Relaxed structures: Ga3AlBAs5

In Ga3AlBAs5, one Ga atom in 15 (site 2 of 3) was replaced by Si, Fe or Sn. All runs used one cell of 50 atoms, in which the atoms and the lattice relaxed.

Ga3AlBAs5 (Cm), relaxed in r2SCAN:
{"group": "Cm", "cell": {"a": 12.862, "b": 3.874, "c": 9.53, "beta": 119.01}, "sites": [["Al", "2a", 0.0038, 0, 0.0048], ["As", "2a", 0.1053, 0.5, 0.6559], ["As", "2a", 0.2173, 0, 0.0821], ["As", "2a", 0.2941, 0.5, 0.4203], ["As", "2a", 0.4039, 0, 0.8436], ["As", "2a", 0.4773, 0.5, 0.2439], ["B", "2a", 0.3022, 0.5, 0.2061], ["Ga", "2a", 0.093, 0.5, 0.3928], ["Ga", "2a", 0.2062, 0, 0.8168], ["Ga", "2a", 0.3969, 0, 0.5837]]}

Si substituting for Ga (site 2 of 3) in Ga3AlBAs5 (Cm), 1 in 15, relaxed in r2SCAN:
50
Lattice="-4.6532 0 8.2781 6.4167 -9.7636 0.0105 6.4167 9.7636 0.0105" pbc="T T T"
As 6.911 -3.902 1.301
As 6.931 -0.006 1.297
As 0.567 1.953 1.313
As 6.931 3.912 1.297
As 6.911 7.808 1.301
Ga 9.326 -3.904 1.495
Ga 2.909 -1.954 1.484
Ga 9.351 -0.009 1.526
Si 2.923 1.953 1.536
Ga 9.351 3.915 1.526
As 3.462 -3.886 2.849
As 3.452 0.036 2.821
As 9.903 1.953 2.849
As 3.452 3.87 2.821
As 9.879 -1.972 2.86
Ga 5.8 -3.9 3.473
Ga -0.617 -1.958 3.462
Ga 5.824 0.021 3.457
Ga -0.602 1.953 3.496
Ga 5.824 3.885 3.457
As -0.07 -3.916 4.797
As 6.346 -1.942 4.808
As -0.065 -0.008 4.831
As 6.371 1.953 4.826
As -0.065 3.913 4.831
Ga 2.427 -7.811 5.037
Ga 2.389 -3.899 5.031
Ga 2.387 0.018 5.048
Ga 2.387 3.888 5.048
Ga 2.389 7.805 5.031
As 3.191 -5.844 6.265
As 3.194 -1.942 6.253
As -3.226 -0.015 6.255
As 3.187 1.953 6.281
As 3.194 5.847 6.253
B 5.254 -5.793 6.636
B 5.269 -1.934 6.604
B -1.163 -0.065 6.625
B 5.272 1.953 6.62
B 5.269 5.839 6.604
As 5.766 -3.877 7.586
As -0.651 -1.981 7.576
As 5.771 0.019 7.6
As -0.688 1.953 7.632
As 5.771 3.887 7.6
Al 1.74 -5.849 8.24
Al 1.728 -1.951 8.235
Al 1.728 5.856 8.235
Al 8.157 -0.01 8.25
Al 1.726 1.953 8.272

Si substituting for Ga (site 2 of 3) in Ga3AlBAs5 (Cm), 1 in 15, relaxed in PBEsol:
50
Lattice="-4.6314 0 8.2817 6.4035 -9.6888 0.0199 6.4035 9.6888 0.0199" pbc="T T T"
As 6.895 -3.872 1.326
As 6.919 -0.007 1.324
As 0.566 1.938 1.326
As 6.919 3.883 1.324
As 6.895 7.747 1.326
Ga 9.31 -3.876 1.501
Ga 2.906 -1.937 1.481
Ga 9.338 -0.013 1.532
Si 2.922 1.938 1.537
Ga 9.338 3.889 1.532
As 3.446 0.031 2.831
As 3.446 3.845 2.831
As 3.457 -3.854 2.859
As 9.861 -1.96 2.879
As 9.887 1.938 2.86
Ga 5.79 -3.873 3.494
Ga -0.614 -1.94 3.475
Ga 5.81 0.02 3.477
Ga -0.595 1.938 3.498
Ga 5.81 3.856 3.477
As -0.064 -3.885 4.815
As 6.339 -1.929 4.835
As -0.058 -0.003 4.847
As -0.058 3.879 4.847
As 6.362 1.938 4.851
Ga 2.423 -7.751 5.037
Ga 2.39 -3.87 5.042
Ga 2.39 7.746 5.042
Ga 2.388 0.017 5.057
Ga 2.388 3.859 5.057
As 3.201 -5.804 6.279
As 3.207 -1.928 6.27
As -3.203 -0.009 6.259
As 3.2 1.938 6.297
As 3.207 5.804 6.27
B 5.249 -5.77 6.642
B 5.266 -1.926 6.615
B -1.155 -0.043 6.622
B 5.268 1.938 6.629
B 5.266 5.801 6.615
As 5.765 -3.856 7.593
As -0.638 -1.957 7.573
As 5.77 0.013 7.606
As -0.673 1.938 7.627
As 5.77 3.862 7.606
Al 1.738 -1.935 8.246
Al 1.738 5.81 8.246
Al 1.75 -5.805 8.251
Al 8.154 -0.008 8.271
Al 1.738 1.938 8.284

Fe substituting for Ga (site 2 of 3) in Ga3AlBAs5 (Cm), 1 in 15, spin-polarized, relaxed in r2SCAN:
50
Lattice="-4.6433 0 8.3284 6.4261 -9.6706 0.0235 6.4261 9.6706 0.0235" pbc="T T T"
As 6.96 -7.736 1.341
As 6.936 -3.872 1.329
As 6.931 0.002 1.334
As 6.931 3.866 1.334
As 6.936 7.74 1.329
Ga 2.927 -1.915 1.542
Fe 2.929 1.934 1.527
Ga 9.353 -3.887 1.565
Ga 9.349 -0.004 1.561
Ga 9.349 3.872 1.561
As 3.475 -3.86 2.883
As 9.901 -1.943 2.906
As 3.467 0.037 2.886
As 9.899 1.934 2.907
As 3.467 3.831 2.886
Ga 5.819 -3.868 3.49
Ga -0.608 -1.934 3.467
Ga 5.814 -0.002 3.499
Ga -0.609 1.934 3.469
Ga 5.814 3.87 3.499
As -0.046 -3.864 4.84
As -0.041 -0.002 4.83
As -0.041 3.87 4.83
As 6.38 -1.938 4.864
As 6.377 1.934 4.865
Ga 2.41 -7.736 5.074
Ga 2.411 -3.867 5.073
Ga 2.416 -0.004 5.082
Ga 2.416 3.872 5.082
Ga 2.411 7.735 5.073
As 3.209 -5.801 6.317
As 3.209 -1.938 6.328
As -3.218 -0.001 6.293
As 3.204 1.934 6.33
As 3.209 5.806 6.328
B 5.285 -5.803 6.633
B 5.285 -1.937 6.648
B -1.141 0.001 6.61
B 5.285 5.805 6.648
B 5.281 1.934 6.651
As 5.798 -3.874 7.68
As -0.628 -1.928 7.657
As 5.8 0.001 7.684
As -0.65 1.934 7.653
As 5.8 3.867 7.684
Al 1.764 -5.81 8.312
Al 1.757 -1.934 8.314
Al 8.19 0.008 8.335
Al 1.733 1.934 8.313
Al 1.757 5.802 8.314

Fe substituting for Ga (site 2 of 3) in Ga3AlBAs5 (Cm), 1 in 15, spin-polarized, relaxed in PBEsol:
50
Lattice="-4.6132 0 8.3146 6.4079 -9.5972 0.0365 6.4079 9.5972 0.0365" pbc="T T T"
As 6.918 -3.849 1.348
As 0.594 1.919 1.32
As 6.918 7.688 1.348
As 6.908 0.002 1.365
As 6.908 3.837 1.365
Ga 2.923 -1.857 1.534
Fe 2.932 1.919 1.507
Ga 9.331 -3.902 1.571
Ga 9.324 -0.015 1.568
Ga 9.324 3.854 1.568
As 3.469 -3.805 2.883
As 9.877 -1.954 2.919
As 3.462 0.108 2.877
As 9.886 1.919 2.915
As 3.462 3.731 2.877
Ga 5.806 -3.842 3.507
Ga -0.602 -1.916 3.47
Ga 5.792 -0.005 3.526
Ga -0.584 1.919 3.451
Ga 5.792 3.844 3.526
As -0.026 0.005 4.836
As -0.026 3.834 4.836
As -0.035 -3.829 4.854
As 6.373 -1.929 4.89
As 6.366 1.919 4.893
Ga 2.417 -7.678 5.072
Ga 2.415 -3.832 5.073
Ga 2.426 0.001 5.079
Ga 2.426 3.838 5.079
Ga 2.415 7.671 5.073
As 3.224 -5.755 6.315
As 3.227 -1.921 6.334
As -3.184 -0.003 6.278
As 3.227 5.76 6.334
As 3.208 1.919 6.351
B 5.286 -5.766 6.644
B -1.122 0.008 6.607
B 5.287 -1.924 6.665
B 5.277 1.919 6.673
B 5.287 5.763 6.665
As -0.615 -1.904 7.634
As 5.793 -3.854 7.671
As 5.792 0 7.679
As -0.68 1.919 7.661
As 5.792 3.839 7.679
Al 1.771 -5.779 8.305
Al 1.765 -1.916 8.31
Al 8.179 0.021 8.341
Al 1.707 1.919 8.323
Al 1.765 5.755 8.31

Sn substituting for Ga (site 2 of 3) in Ga3AlBAs5 (Cm), 1 in 15, relaxed in r2SCAN:
50
Lattice="-4.6679 0 8.321 6.4369 -9.8039 0.0105 6.4369 9.8039 0.0105" pbc="T T T"
As 6.807 -7.843 1.297
As 6.941 -3.92 1.307
As 6.943 -0.003 1.303
As 6.943 3.925 1.303
As 6.941 7.842 1.307
Ga 9.362 -3.87 1.503
Ga 2.925 -2.012 1.492
Ga 9.371 0.005 1.529
Sn 2.943 1.961 1.531
Ga 9.371 3.916 1.529
As 3.472 -3.937 2.867
As 9.908 -1.946 2.877
As 3.505 -0.125 2.94
As 9.89 1.961 2.879
As 3.505 4.046 2.94
Ga 5.82 -3.906 3.475
Ga -0.617 -1.977 3.465
Ga 5.876 -0.003 3.497
Ga -0.654 1.961 3.523
Ga 5.876 3.925 3.497
As -0.051 -3.917 4.837
As 6.385 -1.965 4.848
As -0.063 -0.023 4.822
As -0.063 3.944 4.822
As 6.388 1.961 4.85
Ga 2.417 -7.843 5.078
Ga 2.409 -3.916 5.067
Ga 2.389 -0.012 5.115
Ga 2.389 3.933 5.115
Ga 2.409 7.837 5.067
As 3.205 -5.873 6.3
As 3.205 -1.97 6.314
As -3.232 -0.01 6.29
As 3.209 1.961 6.299
As 3.205 5.891 6.314
B 5.285 -5.82 6.628
B 5.286 -1.946 6.641
B -1.152 -0.063 6.617
B 5.289 1.961 6.641
B 5.286 5.867 6.641
As -0.599 1.961 7.501
As 5.788 -3.9 7.624
As -0.649 -1.982 7.613
As 5.773 0.002 7.629
As 5.773 3.919 7.629
Al 1.719 -5.85 8.265
Al 1.734 -1.965 8.291
Al 8.156 -0.032 8.275
Al 1.763 1.961 8.291
Al 1.734 5.886 8.291

Sn substituting for Ga (site 2 of 3) in Ga3AlBAs5 (Cm), 1 in 15, relaxed in PBEsol:
50
Lattice="-4.6525 0 8.3182 6.4222 -9.752 0.0143 6.4222 9.752 0.0143" pbc="T T T"
As 6.784 -7.802 1.31
As 6.924 -3.901 1.323
As 6.925 -0.004 1.318
As 6.925 3.905 1.318
As 6.924 7.801 1.323
Ga 9.345 -3.851 1.496
Ga 2.923 -2 1.482
Ga 9.355 0.005 1.523
Sn 2.94 1.95 1.528
Ga 9.355 3.896 1.523
As 3.463 -3.915 2.866
As 9.885 -1.936 2.88
As 3.496 -0.132 2.945
As 9.866 1.95 2.881
As 3.496 4.032 2.945
Ga 5.806 -3.884 3.486
Ga -0.616 -1.967 3.472
Ga 5.862 -0.003 3.508
Ga -0.653 1.95 3.529
Ga 5.862 3.903 3.508
As -0.049 -3.896 4.849
As -0.061 -0.022 4.831
As -0.061 3.922 4.831
As 6.373 -1.956 4.863
As 6.374 1.95 4.866
Ga 2.412 -7.802 5.076
Ga 2.407 -3.894 5.068
Ga 2.385 -0.011 5.12
Ga 2.385 3.912 5.12
Ga 2.407 7.795 5.068
As 3.211 -5.844 6.302
As 3.213 -1.961 6.319
As -3.211 -0.007 6.287
As 3.216 1.95 6.306
As 3.213 5.861 6.319
B 5.274 -5.8 6.625
B 5.277 -1.938 6.641
B -1.148 -0.051 6.61
B 5.28 1.95 6.642
B 5.277 5.839 6.641
As -0.594 1.95 7.484
As 5.777 -3.884 7.612
As -0.645 -1.967 7.597
As 5.763 0.001 7.617
As 5.763 3.899 7.617
Al 1.72 -5.819 8.262
Al 1.733 -1.956 8.29
Al 8.143 -0.032 8.277
Al 1.763 1.95 8.292
Al 1.733 5.857 8.29
